Relaxed structures: Zn6SeTe5

In Zn6SeTe5, one Zn atom in 12 (site 1 of 4) was replaced by Li, Al or Cd. All runs used one cell of 24 atoms, in which the atoms and the lattice relaxed.

Li substituting for Zn (site 1 of 4) in Zn6SeTe5 (Pmm2), 1 in 12, relaxed in r2SCAN:
24
Lattice="-4.2417 0.0223 -6.0411 4.2417 0.0223 -6.0411 0 -12.8838 0.0475" pbc="T T T"
Zn 0 0.034 -8.994
Zn 0 -8.429 -8.937
Li 0 -4.486 -8.928
Te 0 -2.134 -7.587
Te 0 -10.651 -7.504
Se 0 -6.492 -7.492
Zn -2.089 -6.401 -6.18
Zn 2.089 -6.401 -6.18
Zn -2.083 -2.172 -6.02
Zn 2.083 -2.172 -6.02
Zn -2.126 -10.678 -5.94
Zn 2.126 -10.678 -5.94
Te -2.134 -4.332 -4.565
Te 2.134 -4.332 -4.565
Te -2.129 -12.859 -4.485
Te 2.129 -12.859 -4.485
Te -2.137 -8.485 -4.5
Te 2.137 -8.485 -4.5
Zn 0 -4.432 -3.039
Zn 0 -0.006 -2.981
Zn 0 -8.412 -2.938
Te 0 -10.661 -1.486
Se 0 -6.412 -1.501
Te 0 -2.204 -1.525

Li substituting for Zn (site 1 of 4) in Zn6SeTe5 (Pmm2), 1 in 12, relaxed in PBEsol:
24
Lattice="-4.2054 0.0277 -5.9958 4.2054 0.0277 -5.9958 0 -12.7807 0.0591" pbc="T T T"
Zn 0 -8.361 -8.858
Zn 0 0.035 -8.929
Li 0 -4.457 -8.85
Te 0 -2.126 -7.54
Te 0 -10.564 -7.439
Se 0 -6.434 -7.419
Zn -2.079 -6.34 -6.122
Zn 2.079 -6.34 -6.122
Zn -2.064 -2.149 -5.977
Zn 2.064 -2.149 -5.977
Zn -2.109 -10.587 -5.887
Zn 2.109 -10.587 -5.887
Te -2.121 -8.408 -4.458
Te 2.121 -8.408 -4.458
Te -2.131 -4.285 -4.518
Te 2.131 -4.285 -4.518
Te -2.112 -12.752 -4.443
Te 2.112 -12.752 -4.443
Zn 0 -4.389 -3.019
Zn 0 -0.002 -2.961
Zn 0 -8.34 -2.909
Te 0 -10.57 -1.47
Se 0 -6.351 -1.483
Te 0 -2.183 -1.515

Li substituting for Zn (site 1 of 4) in Zn6SeTe5 (Pmm2), 1 in 12, relaxed in HSE06:
24
Lattice="-4.2463 0.0129 -6.0903 4.2463 0.0129 -6.0903 0 -12.9651 0.0275" pbc="T T T"
Zn 0 -12.943 -9.032
Zn 0 -8.498 -9.026
Li 0 -4.526 -8.992
Te 0 -2.174 -7.657
Te 0 -10.736 -7.581
Se 0 -6.548 -7.573
Zn -2.089 -6.46 -6.241
Zn 2.089 -6.46 -6.241
Zn -2.084 -2.181 -6.059
Zn 2.084 -2.181 -6.059
Zn -2.128 -10.75 -6.01
Zn 2.128 -10.75 -6.01
Te -2.139 -8.55 -4.553
Te 2.139 -8.55 -4.553
Te -2.137 -4.369 -4.623
Te 2.137 -4.369 -4.623
Te -2.134 -12.945 -4.541
Te 2.134 -12.945 -4.541
Zn 0 -8.474 -2.981
Zn 0 -4.463 -3.047
Zn 0 0.005 -3.007
Te 0 -10.732 -1.515
Se 0 -6.463 -1.528
Te 0 -2.214 -1.547

Al substituting for Zn (site 1 of 4) in Zn6SeTe5 (Pmm2), 1 in 12, relaxed in r2SCAN:
24
Lattice="-4.2949 -0.0067 -6.039 4.2949 -0.0067 -6.039 0 -12.9531 -0.0143" pbc="T T T"
Zn 0 -12.921 -9.035
Zn 0 -8.537 -9.039
Al 0 -4.468 -8.953
Te 0 -10.741 -7.558
Se 0 -6.483 -7.571
Te 0 -2.197 -7.525
Zn -2.189 -6.522 -6.239
Zn 2.189 -6.522 -6.239
Zn -2.148 -10.764 -6.031
Zn 2.148 -10.764 -6.031
Zn -2.184 -2.175 -5.989
Zn 2.184 -2.175 -5.989
Te -2.152 -8.565 -4.558
Te 2.152 -8.565 -4.558
Te -2.152 -12.951 -4.537
Te 2.152 -12.951 -4.537
Te -2.163 -4.416 -4.538
Te 2.163 -4.416 -4.538
Zn 0 -12.935 -3.011
Zn 0 -8.514 -3.012
Zn 0 -4.462 -2.938
Te 0 -10.736 -1.529
Se 0 -6.493 -1.543
Te 0 -2.21 -1.522

Al substituting for Zn (site 1 of 4) in Zn6SeTe5 (Pmm2), 1 in 12, relaxed in PBEsol:
24
Lattice="-4.2629 -0.006 -5.995 4.2629 -0.006 -5.995 0 -12.8586 -0.0128" pbc="T T T"
Zn 0 -12.824 -8.972
Zn 0 -8.473 -8.974
Al 0 -4.433 -8.887
Te 0 -10.66 -7.502
Se 0 -6.449 -7.502
Te 0 -2.168 -7.467
Zn -2.172 -6.475 -6.19
Zn 2.172 -6.475 -6.19
Zn -2.133 -10.685 -5.985
Zn 2.133 -10.685 -5.985
Zn -2.169 -2.159 -5.945
Zn 2.169 -2.159 -5.945
Te -2.135 -12.855 -4.503
Te 2.135 -12.855 -4.503
Te -2.136 -8.503 -4.522
Te 2.136 -8.503 -4.522
Te -2.137 -4.385 -4.513
Te 2.137 -4.385 -4.513
Zn 0 -12.84 -2.987
Zn 0 -8.452 -2.987
Zn 0 -4.428 -2.919
Te 0 -10.657 -1.517
Se 0 -6.446 -1.529
Te 0 -2.193 -1.514

Al substituting for Zn (site 1 of 4) in Zn6SeTe5 (Pmm2), 1 in 12, relaxed in HSE06:
24
Lattice="-4.3313 -0.0083 -6.081 4.3313 -0.0083 -6.081 0 -12.9597 -0.0178" pbc="T T T"
Zn 0 -12.942 -9.108
Zn 0 -8.54 -9.124
Al 0 -4.465 -9.039
Te 0 -10.753 -7.609
Se 0 -6.467 -7.638
Te 0 -2.221 -7.566
Zn -2.207 -6.52 -6.302
Zn 2.207 -6.52 -6.302
Zn -2.167 -10.77 -6.078
Zn 2.167 -10.77 -6.078
Zn -2.206 -2.182 -6.026
Zn 2.206 -2.182 -6.026
Te -2.168 -12.96 -4.562
Te 2.168 -12.96 -4.562
Te -2.166 -8.569 -4.594
Te 2.166 -8.569 -4.594
Te -2.184 -4.419 -4.554
Te 2.184 -4.419 -4.554
Zn 0 -12.944 -3.03
Zn 0 -8.521 -3.038
Zn 0 -4.462 -2.955
Se 0 -6.499 -1.555
Te 0 -10.746 -1.536
Te 0 -2.209 -1.521

Cd substituting for Zn (site 1 of 4) in Zn6SeTe5 (Pmm2), 1 in 12, relaxed in r2SCAN:
24
Lattice="-4.3003 0.0036 -6.0613 4.3003 0.0036 -6.0613 0 -12.9157 0.0077" pbc="T T T"
Zn 0 -12.848 -9.054
Zn 0 -8.516 -9.038
Cd 0 -4.436 -9.047
Te 0 -10.697 -7.54
Se 0 -6.593 -7.509
Te 0 -2.069 -7.533
Zn -2.157 -6.503 -6.215
Zn 2.157 -6.503 -6.215
Zn -2.157 -10.728 -6.02
Zn 2.157 -10.728 -6.02
Zn -2.159 -2.134 -6.038
Zn 2.159 -2.134 -6.038
Te -2.059 -4.376 -4.649
Te 2.059 -4.376 -4.649
Te -2.158 -12.894 -4.515
Te 2.158 -12.894 -4.515
Te -2.16 -8.545 -4.528
Te 2.16 -8.545 -4.528
Zn 0 -12.912 -2.992
Zn 0 -8.474 -2.987
Zn 0 -4.455 -2.996
Te 0 -10.703 -1.506
Se 0 -6.465 -1.52
Te 0 -2.213 -1.527

Cd substituting for Zn (site 1 of 4) in Zn6SeTe5 (Pmm2), 1 in 12, relaxed in PBEsol:
24
Lattice="-4.2678 0.0029 -6.0133 4.2678 0.0029 -6.0133 0 -12.8169 0.0062" pbc="T T T"
Zn 0 -12.752 -8.983
Zn 0 -8.45 -8.969
Cd 0 -4.402 -8.979
Te 0 -10.614 -7.482
Te 0 -2.057 -7.474
Se 0 -6.539 -7.45
Zn -2.142 -6.453 -6.168
Zn 2.142 -6.453 -6.168
Zn -2.141 -10.647 -5.974
Zn 2.141 -10.647 -5.974
Zn -2.144 -2.12 -5.99
Zn 2.144 -2.12 -5.99
Te -2.043 -4.344 -4.61
Te 2.043 -4.344 -4.61
Te -2.141 -12.797 -4.481
Te 2.141 -12.797 -4.481
Te -2.144 -8.48 -4.493
Te 2.144 -8.48 -4.493
Zn 0 -12.814 -2.969
Zn 0 -8.411 -2.966
Zn 0 -4.422 -2.969
Te 0 -10.621 -1.497
Se 0 -6.417 -1.506
Te 0 -2.198 -1.515

Cd substituting for Zn (site 1 of 4) in Zn6SeTe5 (Pmm2), 1 in 12, relaxed in HSE06:
24
Lattice="-4.3184 0.0033 -6.0948 4.3184 0.0033 -6.0948 0 -12.9818 0.0071" pbc="T T T"
Zn 0 -12.92 -9.104
Zn 0 -8.557 -9.088
Cd 0 -4.455 -9.101
Te 0 -10.753 -7.587
Se 0 -6.616 -7.559
Te 0 -2.089 -7.578
Zn -2.164 -6.534 -6.246
Zn 2.164 -6.534 -6.246
Zn -2.165 -10.784 -6.054
Zn 2.165 -10.784 -6.054
Zn -2.167 -2.148 -6.07
Zn 2.167 -2.148 -6.07
Te -2.072 -4.399 -4.669
Te 2.072 -4.399 -4.669
Te -2.168 -8.59 -4.556
Te 2.168 -8.59 -4.556
Te -2.166 -12.962 -4.543
Te 2.166 -12.962 -4.543
Zn 0 -12.978 -3.008
Zn 0 -8.518 -3.002
Zn 0 -4.477 -3.008
Te 0 -10.759 -1.516
Se 0 -6.498 -1.528
Te 0 -2.223 -1.535
